Relaxed structures: Ba3PbO

In Ba3PbO, a fraction x of the Ba atoms was replaced by Sr. Every composition used one cell of 5 atoms with 3 of these sites, and the atoms and the lattice relaxed.

Ba3PbO (Pm-3m), relaxed in PBE (Quantum ESPRESSO) (doubtful):
{"group": "Pm-3m", "cell": {"a": 5.512}, "sites": [["Ba", "3c", 0, 0.5, 0.5], ["O", "1b", 0.5, 0.5, 0.5], ["Pb", "1a", 0, 0, 0]]}
